Relaxed structures: CdZn3S2Se2

Films of CdZn3S2Se2 with (010) faces were cut to different thicknesses. Each has the bulk's composition, and bare surfaces. Indices refer to the conventional cell of the ordered crystal (Cm). The in-plane lattice was held at the bulk's, and all atoms relaxed.

CdZn3S2Se2 (Cm), relaxed in PBEsol:
{"group": "Cm", "cell": {"a": 13.176, "b": 3.958, "c": 6.866, "beta": 99.72}, "sites": [["Cd", "2a", 0.2554, 0.5, 0.2433], ["S", "2a", 0.1806, 0, 0.0479], ["S", "2a", 0.4488, 0.5, 0.3141], ["Se", "2a", 0.1843, 0.5, 0.5738], ["Se", "2a", 0.4349, 0, 0.8134], ["Zn", "2a", 0.002, 0, 0.0044], ["Zn", "2a", 0.2467, 0, 0.7591], ["Zn", "2a", 0.4973, 0, 0.4939]]}

CdZn3S2Se2 (Cm), relaxed in r2SCAN+D4:
{"group": "Cm", "cell": {"a": 13.219, "b": 3.968, "c": 6.886, "beta": 99.66}, "sites": [["Cd", "2a", 0.2556, 0.5, 0.2432], ["S", "2a", 0.1802, 0, 0.0471], ["S", "2a", 0.4493, 0.5, 0.3145], ["Se", "2a", 0.1843, 0.5, 0.5741], ["Se", "2a", 0.4346, 0, 0.8136], ["Zn", "2a", 0.0019, 0, 0.0041], ["Zn", "2a", 0.2465, 0, 0.7587], ["Zn", "2a", 0.4977, 0, 0.4947]]}

The (010) surface of CdZn3S2Se2 (Cm), 4.0 Å film, relaxed in HSE06:
16
Lattice="6.9477 -0.0009 0 -2.2519 13.1379 0 0 0 14.9793" pbc="T T F"
Se 1.262 10.846 6.092
Se 1.342 1.046 6.366
S 6.069 4.289 6.457
S 3.712 7.307 6.451
Cd 3.34 9.675 7.073
Zn 1.065 13.015 7.105
Zn 5.672 6.407 7.199
Zn 0.969 3.247 7.278
Zn -0.157 9.816 7.702
Zn 4.546 12.976 7.78
Cd 4.466 3.106 7.907
Zn 2.191 6.446 7.874
S 4.838 0.738 8.528
S 4.943 10.858 8.523
Se 0.216 7.615 8.613
Se 2.388 4.277 8.888

The (010) surface of CdZn3S2Se2 (Cm), 4.0 Å film, relaxed in PBEsol:
16
Lattice="6.8662 0 0 -2.2238 12.9866 0 0 0 14.9793" pbc="T T F"
Se 1.249 10.728 6.096
Se 1.323 1.031 6.368
S 6.003 4.241 6.429
S 3.671 7.221 6.432
Cd 3.304 9.563 7.102
Zn 1.053 12.867 7.133
Zn 5.605 6.329 7.2
Zn 0.955 3.212 7.287
Zn -0.157 9.706 7.693
Zn 2.165 6.374 7.847
Zn 4.493 12.822 7.779
Cd 4.416 3.069 7.877
S 4.783 0.728 8.548
Se 0.211 7.525 8.611
S 4.891 10.735 8.55
Se 2.361 4.235 8.883

The (010) surface of CdZn3S2Se2 (Cm), 4.0 Å film, relaxed in r2SCAN:
16
Lattice="6.9122 0.0029 0 -2.2332 13.0785 0 0 0 14.9793" pbc="T T F"
Se 1.257 10.809 6.092
Se 1.337 1.046 6.388
S 6.051 4.277 6.442
S 3.699 7.267 6.443
Cd 3.324 9.631 7.093
Zn 1.065 12.955 7.124
Zn 5.647 6.376 7.193
Zn 0.962 3.238 7.291
Zn -0.154 9.777 7.689
Zn 4.531 12.915 7.786
Cd 4.441 3.091 7.887
Zn 2.181 6.416 7.855
S 4.816 0.727 8.536
S 4.934 10.816 8.538
Se 0.22 7.585 8.591
Se 2.374 4.269 8.887

The (010) surface of CdZn3S2Se2 (Cm), 4.0 Å film, relaxed in r2SCAN+D4:
16
Lattice="6.8857 0.0033 0 -2.2239 13.0313 0 0 0 14.9793" pbc="T T F"
Se 1.251 10.764 6.08
Se 1.329 1.043 6.37
S 6.03 4.265 6.433
S 3.68 7.237 6.442
Cd 3.315 9.598 7.096
Zn 1.061 12.907 7.114
Zn 5.628 6.357 7.198
Zn 0.963 3.227 7.289
Zn -0.149 9.743 7.69
Zn 4.516 12.873 7.781
Cd 4.427 3.083 7.884
Zn 2.173 6.392 7.865
S 4.792 0.722 8.537
S 4.918 10.781 8.546
Se 0.217 7.559 8.609
Se 2.363 4.248 8.9

The (010) surface of CdZn3S2Se2 (Cm), 5.9 Å film, relaxed in HSE06:
24
Lattice="6.9477 -0.0009 0 -2.2519 13.1379 0 0 0 16.9587" pbc="T T F"
S 5.919 4.198 6.321
Se 1.112 10.742 6.295
Se 1.134 0.866 6.355
S 3.641 7.277 6.458
Zn 0.93 3.199 6.834
Cd 3.415 9.712 6.772
Zn 5.688 6.384 6.883
Zn 1.01 13.049 6.907
Zn 0.105 0.077 8.479
S 4.74 0.771 8.479
Cd 4.846 3.333 8.479
Se 2.371 4.226 8.479
Zn 2.589 6.702 8.479
Se 0.207 7.516 8.479
Zn 0.158 10.038 8.479
S 4.882 10.842 8.479
Zn 0.93 3.199 10.125
Zn 5.688 6.384 10.076
Zn 1.01 13.049 10.051
Cd 3.415 9.712 10.187
S 3.641 7.277 10.501
Se 1.134 0.866 10.603
S 5.919 4.198 10.638
Se 1.112 10.742 10.664

The (010) surface of CdZn3S2Se2 (Cm), 5.9 Å film, relaxed in PBEsol:
24
Lattice="6.8662 0 0 -2.2238 12.9866 0 0 0 16.9587" pbc="T T F"
S 5.849 4.151 6.319
Se 1.084 10.62 6.302
Se 1.113 0.851 6.364
S 3.593 7.176 6.461
Cd 3.361 9.588 6.825
Zn 0.907 3.154 6.884
Zn 5.618 6.304 6.935
Zn 0.992 12.897 6.96
Zn 0.12 0.086 8.479
S 4.705 0.77 8.479
Cd 4.818 3.308 8.479
Se 2.357 4.189 8.479
Zn 2.576 6.638 8.479
Se 0.222 7.446 8.479
Zn 0.172 9.941 8.479
S 4.84 10.731 8.479
Zn 5.618 6.304 10.024
Zn 0.992 12.897 9.999
Zn 0.907 3.154 10.074
Cd 3.361 9.588 10.134
S 3.593 7.176 10.497
Se 1.113 0.851 10.594
S 5.849 4.151 10.64
Se 1.084 10.62 10.657

The (010) surface of CdZn3S2Se2 (Cm), 5.9 Å film, relaxed in r2SCAN:
24
Lattice="6.9122 0.0029 0 -2.2332 13.0785 0 0 0 16.9587" pbc="T T F"
S 5.902 4.19 6.316
Se 1.099 10.699 6.3
Se 1.125 0.867 6.365
S 3.627 7.231 6.464
Cd 3.399 9.665 6.792
Zn 0.922 3.182 6.862
Zn 5.662 6.352 6.912
Zn 0.999 12.987 6.935
Zn 0.108 0.082 8.479
S 4.719 0.763 8.479
Cd 4.841 3.324 8.479
Se 2.365 4.213 8.479
Zn 2.585 6.676 8.479
Se 0.217 7.491 8.479
Zn 0.169 10.002 8.479
S 4.876 10.81 8.479
Zn 5.662 6.352 10.046
Zn 0.999 12.987 10.023
Zn 0.922 3.182 10.097
Cd 3.399 9.665 10.166
S 3.627 7.231 10.494
Se 1.125 0.867 10.594
S 5.902 4.19 10.643
Se 1.099 10.699 10.659

The (010) surface of CdZn3S2Se2 (Cm), 5.9 Å film, relaxed in r2SCAN+D4:
24
Lattice="6.8857 0.0033 0 -2.2239 13.0313 0 0 0 16.9587" pbc="T T F"
S 5.875 4.172 6.311
Se 1.093 10.656 6.296
Se 1.116 0.861 6.361
S 3.608 7.203 6.461
Cd 3.392 9.634 6.792
Zn 0.92 3.171 6.86
Zn 5.641 6.331 6.911
Zn 0.997 12.941 6.934
Zn 0.111 0.086 8.479
S 4.701 0.76 8.479
Cd 4.827 3.315 8.479
Se 2.356 4.199 8.479
Zn 2.577 6.656 8.479
Se 0.215 7.465 8.479
Zn 0.175 9.967 8.479
S 4.86 10.773 8.479
Zn 5.641 6.331 10.047
Zn 0.997 12.941 10.024
Zn 0.92 3.171 10.099
Cd 3.392 9.634 10.167
S 3.608 7.203 10.497
Se 1.116 0.861 10.597
S 5.875 4.172 10.648
Se 1.093 10.656 10.663

The (010) surface of CdZn3S2Se2 (Cm), 7.9 Å film, relaxed in HSE06:
32
Lattice="6.9477 -0.0009 0 -2.2519 13.1379 0 0 0 18.938" pbc="T T F"
Se 1.104 10.767 6.193
Se 1.176 0.884 6.343
S 5.955 4.202 6.258
S 3.598 7.255 6.452
Zn 0.92 3.191 6.936
Zn 5.629 6.345 6.939
Cd 3.326 9.675 6.87
Zn 1.004 13.018 7.011
Zn 0.058 9.968 8.249
Cd 4.798 3.295 8.292
Zn 0.071 0.036 8.353
Zn 2.482 6.647 8.38
S 4.746 0.755 8.529
Se 0.126 7.485 8.501
S 4.833 10.811 8.501
Se 2.34 4.192 8.593
Se 1.214 10.76 10.345
Se 1.252 0.916 10.437
S 5.959 4.242 10.437
S 3.621 7.324 10.409
Zn 3.608 0.079 10.558
Zn -1.055 6.605 10.585
Cd 3.672 9.864 10.646
Zn 1.184 3.399 10.689
Zn 2.13 6.449 11.927
Zn -0.206 9.76 12.002
Zn 4.503 12.914 11.999
Cd 4.452 3.106 12.069
S 4.724 0.686 12.486
Se 0.05 7.453 12.595
Se 2.23 4.198 12.745
S 4.829 10.77 12.68

The (010) surface of CdZn3S2Se2 (Cm), 7.9 Å film, relaxed in PBEsol:
32
Lattice="6.8662 0 0 -2.2238 12.9866 0 0 0 18.938" pbc="T T F"
Se 1.084 10.646 6.209
S 5.887 4.155 6.26
Se 1.155 0.869 6.368
S 3.548 7.157 6.47
Cd 3.27 9.551 6.947
Zn 0.893 3.147 6.993
Zn 5.554 6.261 6.991
Zn 0.983 12.862 7.071
Cd 4.758 3.264 8.296
Zn 0.068 9.862 8.257
Zn 0.08 0.044 8.376
Zn 2.462 6.58 8.398
S 4.701 0.748 8.547
Se 0.132 7.407 8.512
S 4.79 10.698 8.525
Se 2.318 4.148 8.612
Se 1.206 10.641 10.326
Se 1.244 0.914 10.426
S 5.902 4.205 10.413
S 3.589 7.241 10.391
Zn 3.574 0.087 10.54
Zn -1.032 6.537 10.562
Cd 3.647 9.757 10.642
Zn 1.18 3.369 10.681
Zn 2.095 6.368 11.867
Zn -0.219 9.64 11.945
Zn 4.442 12.754 11.947
Cd 4.382 3.058 11.991
S 4.66 0.664 12.468
Se 0.043 7.362 12.57
Se 2.196 4.153 12.729
S 4.775 10.648 12.678

The (010) surface of CdZn3S2Se2 (Cm), 7.9 Å film, relaxed in r2SCAN:
32
Lattice="6.9122 0.0029 0 -2.2332 13.0785 0 0 0 18.938" pbc="T T F"
S 5.942 4.196 6.247
Se 1.092 10.724 6.203
Se 1.166 0.884 6.366
S 3.581 7.209 6.467
Cd 3.304 9.626 6.909
Zn 0.909 3.176 6.965
Zn 5.6 6.312 6.964
Zn 0.995 12.954 7.041
Cd 4.787 3.284 8.281
Zn 0.067 9.929 8.254
Zn 0.076 0.041 8.371
Zn 2.474 6.62 8.391
S 4.724 0.747 8.535
Se 0.132 7.458 8.499
S 4.825 10.776 8.517
Se 2.331 4.176 8.6
Se 1.214 10.715 10.338
Se 1.248 0.919 10.439
S 5.941 4.237 10.421
S 3.608 7.286 10.403
Zn 3.591 0.081 10.547
Zn -1.041 6.58 10.567
Zn 1.183 3.39 10.684
Cd 3.67 9.823 10.657
Zn 2.111 6.415 11.897
Cd 4.421 3.087 12.029
Zn -0.208 9.715 11.973
Zn 4.484 12.851 11.974
S 4.698 0.669 12.471
Se 0.05 7.424 12.572
Se 2.209 4.185 12.735
S 4.825 10.735 12.691

The (010) surface of CdZn3S2Se2 (Cm), 7.9 Å film, relaxed in r2SCAN+D4:
32
Lattice="6.8857 0.0033 0 -2.2239 13.0313 0 0 0 18.938" pbc="T T F"
S 5.92 4.181 6.241
Se 1.086 10.683 6.2
Se 1.158 0.879 6.366
S 3.562 7.181 6.466
Cd 3.293 9.593 6.919
Zn 0.909 3.166 6.969
Zn 5.579 6.29 6.966
Zn 0.992 12.907 7.045
Cd 4.772 3.273 8.277
Zn 0.069 9.894 8.253
Zn 0.076 0.043 8.374
Zn 2.465 6.598 8.393
S 4.706 0.744 8.539
Se 0.13 7.432 8.503
S 4.807 10.739 8.526
Se 2.324 4.161 8.606
Se 1.212 10.676 10.332
Se 1.242 0.916 10.435
S 5.919 4.223 10.412
S 3.594 7.26 10.399
Zn 3.577 0.082 10.545
Zn -1.036 6.559 10.564
Zn 1.181 3.378 10.685
Cd 3.66 9.789 10.661
Zn 2.104 6.391 11.893
Cd 4.405 3.078 12.019
Zn -0.203 9.681 11.969
Zn 4.467 12.806 11.972
S 4.674 0.665 12.472
Se 0.046 7.394 12.572
Se 2.198 4.167 12.738
S 4.808 10.697 12.697

The (010) surface of CdZn3S2Se2 (Cm), 9.9 Å film, relaxed in HSE06:
40
Lattice="6.9477 -0.0009 0 -2.2519 13.1379 0 0 0 20.9174" pbc="T T F"
Se 1.077 10.746 6.229
Se 1.132 0.856 6.332
S 5.897 4.18 6.252
S 3.585 7.233 6.476
Cd 3.322 9.657 6.801
Zn 0.881 3.175 6.85
Zn 5.625 6.332 6.917
Zn 0.97 13.013 6.987
Cd 4.784 3.29 8.339
Zn 0.079 9.972 8.333
Zn 0.048 0.032 8.378
Zn 2.499 6.652 8.448
S 4.839 10.811 8.411
S 4.717 0.744 8.508
Se 2.324 4.192 8.472
Se 0.139 7.481 8.465
Zn 3.554 0.065 10.459
Se 1.181 0.871 10.459
Zn 1.154 3.353 10.459
S 5.925 4.217 10.459
Zn -1.056 6.589 10.459
S 3.622 7.314 10.459
Cd 3.677 9.873 10.459
Se 1.172 10.733 10.459
S 4.717 0.744 12.41
Se 2.324 4.192 12.446
Zn 0.048 0.032 12.54
Zn 2.499 6.652 12.469
Se 0.139 7.481 12.452
S 4.839 10.811 12.506
Cd 4.784 3.29 12.579
Zn 0.079 9.972 12.584
Zn 0.97 13.013 13.93
Zn 5.625 6.332 14
Zn 0.881 3.175 14.067
Cd 3.322 9.657 14.116
S 3.585 7.233 14.442
Se 1.132 0.856 14.585
S 5.897 4.18 14.665
Se 1.077 10.746 14.688

The (010) surface of CdZn3S2Se2 (Cm), 9.9 Å film, relaxed in PBEsol:
40
Lattice="6.8662 0 0 -2.2238 12.9866 0 0 0 20.9174" pbc="T T F"
S 5.826 4.134 6.271
Se 1.051 10.624 6.26
Se 1.113 0.841 6.367
S 3.533 7.131 6.506
Zn 0.854 3.131 6.919
Cd 3.263 9.531 6.886
Zn 5.551 6.249 6.988
Zn 0.95 12.858 7.062
Zn 0.055 0.038 8.403
Cd 4.746 3.258 8.358
Zn 0.086 9.867 8.356
S 4.794 10.697 8.438
S 4.674 0.738 8.537
Se 2.303 4.148 8.498
Zn 2.478 6.582 8.476
Se 0.146 7.404 8.492
Zn 3.518 0.072 10.459
Se 1.172 0.863 10.459
Zn 1.145 3.314 10.459
S 5.865 4.178 10.459
Zn -1.038 6.518 10.459
S 3.584 7.225 10.459
Cd 3.64 9.759 10.459
Se 1.158 10.614 10.459
S 4.674 0.738 12.38
Se 2.303 4.148 12.419
Zn 2.478 6.582 12.442
Se 0.146 7.404 12.425
Zn 0.055 0.038 12.514
S 4.794 10.697 12.48
Cd 4.746 3.258 12.56
Zn 0.086 9.867 12.562
Zn 5.551 6.249 13.93
Zn 0.95 12.858 13.855
Zn 0.854 3.131 13.998
Cd 3.263 9.531 14.031
S 3.533 7.131 14.411
Se 1.113 0.841 14.551
S 5.826 4.134 14.647
Se 1.051 10.624 14.657

The (010) surface of CdZn3S2Se2 (Cm), 9.9 Å film, relaxed in r2SCAN:
40
Lattice="6.9122 0.0029 0 -2.2332 13.0785 0 0 0 20.9174" pbc="T T F"
Se 1.065 10.704 6.244
S 5.879 4.173 6.254
Se 1.123 0.858 6.356
S 3.57 7.186 6.496
Cd 3.3 9.608 6.837
Zn 0.869 3.159 6.887
Zn 5.598 6.299 6.955
Zn 0.959 12.95 7.025
Cd 4.773 3.278 8.342
Zn 0.088 9.933 8.343
Zn 0.05 0.036 8.392
S 4.831 10.777 8.421
S 4.694 0.734 8.521
Se 2.313 4.176 8.484
Zn 2.492 6.624 8.462
Se 0.146 7.454 8.476
Zn 3.533 0.067 10.459
Se 1.175 0.873 10.459
Zn 1.153 3.34 10.459
S 5.907 4.212 10.459
Zn -1.042 6.563 10.459
S 3.609 7.273 10.459
Cd 3.669 9.829 10.459
Se 1.167 10.688 10.459
S 4.694 0.734 12.396
Se 2.313 4.176 12.433
Se 0.146 7.454 12.441
Zn 0.05 0.036 12.525
Zn 2.492 6.624 12.456
S 4.831 10.777 12.497
Cd 4.773 3.278 12.575
Zn 0.088 9.933 12.574
Zn 0.959 12.95 13.893
Zn 0.869 3.159 14.031
Zn 5.598 6.299 13.962
Cd 3.3 9.608 14.08
S 3.57 7.186 14.421
Se 1.123 0.858 14.561
S 5.879 4.173 14.664
Se 1.065 10.704 14.673

The (010) surface of CdZn3S2Se2 (Cm), 9.9 Å film, relaxed in r2SCAN+D4:
40
Lattice="6.8857 0.0033 0 -2.2239 13.0313 0 0 0 20.9174" pbc="T T F"
Se 1.058 10.661 6.247
S 5.853 4.157 6.255
Se 1.114 0.852 6.359
S 3.551 7.158 6.499
Cd 3.292 9.576 6.846
Zn 0.867 3.149 6.892
Zn 5.577 6.277 6.961
Zn 0.957 12.903 7.031
Cd 4.758 3.267 8.347
Zn 0.092 9.898 8.349
Zn 0.051 0.039 8.398
S 4.815 10.74 8.429
S 4.676 0.732 8.527
Se 2.305 4.162 8.491
Zn 2.483 6.602 8.468
Se 0.145 7.428 8.483
Zn 3.52 0.068 10.459
Se 1.171 0.871 10.459
Zn 1.15 3.327 10.459
S 5.884 4.197 10.459
Zn -1.038 6.54 10.459
S 3.595 7.246 10.459
Cd 3.657 9.792 10.459
Se 1.165 10.649 10.459
S 4.676 0.732 12.39
Se 2.305 4.162 12.427
Zn 2.483 6.602 12.45
Se 0.145 7.428 12.434
Zn 0.051 0.039 12.519
S 4.815 10.74 12.488
Cd 4.758 3.267 12.571
Zn 0.092 9.898 12.568
Zn 0.957 12.903 13.886
Zn 0.867 3.149 14.025
Zn 5.577 6.277 13.956
Cd 3.292 9.576 14.072
S 3.551 7.158 14.418
Se 1.114 0.852 14.558
S 5.853 4.157 14.663
Se 1.058 10.661 14.671
